Relaxed structures: ZnGeP2

In ZnGeP2, a fraction x of the Ge atoms was replaced by Si. Every composition used one cell of 8 atoms with 2 of these sites, and the atoms and the lattice relaxed.

ZnGeP2 (I-42d), relaxed in revPBE (GPAW):
{"group": "I-42d", "cell": {"a": 5.543, "c": 10.921}, "sites": [["Ge", "4b", 0, 0, 0.5], ["P", "8d", 0.2458, 0.25, 0.625], ["Zn", "4a", 0, 0, 0]]}

Zn2SiGeP4 (I-4), relaxed in PBE (Quantum ESPRESSO):
{"group": "I-4", "cell": {"a": 5.456, "c": 10.68}, "sites": [["Ge", "2b", 0, 0, 0.5], ["P", "8g", 0.2395, 0.257, 0.628], ["Si", "2d", 0, 0.5, 0.75], ["Zn", "2a", 0, 0, 0], ["Zn", "2c", 0, 0.5, 0.25]]}

Zn2SiGeP4 (I-4), relaxed in revPBE (GPAW):
{"group": "I-4", "cell": {"a": 5.501, "c": 10.758}, "sites": [["Ge", "2b", 0, 0, 0.5], ["P", "8g", 0.2387, 0.2572, 0.6281], ["Si", "2d", 0, 0.5, 0.75], ["Zn", "2a", 0, 0, 0], ["Zn", "2c", 0, 0.5, 0.25]]}

ZnSiP2 (I-42d), relaxed in PBE (Quantum ESPRESSO):
{"group": "I-42d", "cell": {"a": 5.417, "c": 10.534}, "sites": [["P", "8d", 0.2325, 0.25, 0.625], ["Si", "4b", 0, 0, 0.5], ["Zn", "4a", 0, 0, 0]]}
